Relaxed structures: ZrTiS2Se2

One point defect at a time was put into ZrTiS2Se2: S vacancy; Se vacancy; Zr vacancy. The perfect cell has 24 atoms. Its lattice was held, and the atoms relaxed.

A neutral S vacancy in ZrTiS2Se2 (P-3m1), 24-atom cell, relaxed in PBE+D3(BJ) (VASP):
{"group": "P3m1", "cell": {"a": 7.123, "c": 11.599}, "sites": [["S", "1b", "1/3", "2/3", 0.6314], ["S", "3d", 0.0026, 0.5013, 0.3705], ["S", "3d", 0.3312, 0.1656, 0.6277], ["Se", "1a", 0, 0, 0.8679], ["Se", "1b", "1/3", "2/3", 0.13], ["Se", "3d", 0.3307, 0.1654, 0.1317], ["Se", "3d", 0.5008, 0.0017, 0.8687], ["Ti", "1c", "2/3", "1/3", 0.0024], ["Ti", "3d", 0.1668, 0.3335, 0.999], ["Zr", "1c", "2/3", "1/3", 0.5003], ["Zr", "3d", 0.1692, 0.3384, 0.5015]]}

A neutral Zr vacancy in ZrTiS2Se2 (P-3m1), 24-atom cell, relaxed in PBE+D3(BJ) (VASP):
{"group": "P-3m1", "cell": {"a": 7.123, "c": 11.599}, "sites": [["S", "2d", "1/3", "2/3", 0.3688], ["S", "6i", 0.1689, 0.3379, 0.6278], ["Se", "2d", "1/3", "2/3", 0.8665], ["Se", "6i", 0.1667, 0.3334, 0.1313], ["Ti", "1a", 0, 0, 0], ["Ti", "3e", 0, 0.5, 0], ["Zr", "3f", 0, 0.5, 0.5]]}
